Relaxed structures: PtNiSi2

A uniaxial stress strained PtNiSi2 along [010]. Positive strain is tensile. The atoms and the rest of the lattice relaxed, so that the only stress is the imposed one.

PtNiSi2 (Pmc21), -2% uniaxial strain along [010], relaxed in PBE (VASP):
{"group": "Pmc2_1", "cell": {"a": 3.513, "b": 5.738, "c": 5.425}, "sites": [["Ni", "2b", 0.5, 0.447, 0.4954], ["Pt", "2a", 0, 0.0698, 0.5002], ["Si", "2a", 0, 0.3562, 0.179], ["Si", "2b", 0.5, 0.1852, 0.8254]]}

PtNiSi2 (Pmc21), -1% uniaxial strain along [010], relaxed in PBE (VASP):
{"group": "Pmc2_1", "cell": {"a": 3.495, "b": 5.796, "c": 5.416}, "sites": [["Ni", "2b", 0.5, 0.4477, 0.4953], ["Pt", "2a", 0, 0.0692, 0.4999], ["Si", "2a", 0, 0.3548, 0.1799], ["Si", "2b", 0.5, 0.1867, 0.825]]}

PtNiSi2 (Pmc21), +1% uniaxial strain along [010], relaxed in PBE (VASP):
{"group": "Pmc2_1", "cell": {"a": 3.46, "b": 5.913, "c": 5.399}, "sites": [["Ni", "2b", 0.5, 0.4494, 0.4953], ["Pt", "2a", 0, 0.0682, 0.4991], ["Si", "2a", 0, 0.352, 0.1817], ["Si", "2b", 0.5, 0.1894, 0.8239]]}

PtNiSi2 (Pmc21), +2% uniaxial strain along [010], relaxed in PBE (VASP):
{"group": "Pmc2_1", "cell": {"a": 3.442, "b": 5.972, "c": 5.393}, "sites": [["Ni", "2b", 0.5, 0.4504, 0.4953], ["Pt", "2a", 0, 0.0677, 0.4988], ["Si", "2a", 0, 0.3506, 0.1826], ["Si", "2b", 0.5, 0.1907, 0.8233]]}

PtNiSi2 (Pmc21), +2% uniaxial strain along [010], other dimensions held, relaxed in PBE (VASP):
{"group": "Pmc2_1", "cell": {"a": 3.478, "b": 5.972, "c": 5.407}, "sites": [["Ni", "2b", 0.5, 0.4511, 0.4961], ["Pt", "2a", 0, 0.0676, 0.4982], ["Si", "2a", 0, 0.3514, 0.183], ["Si", "2b", 0.5, 0.1892, 0.8227]]}
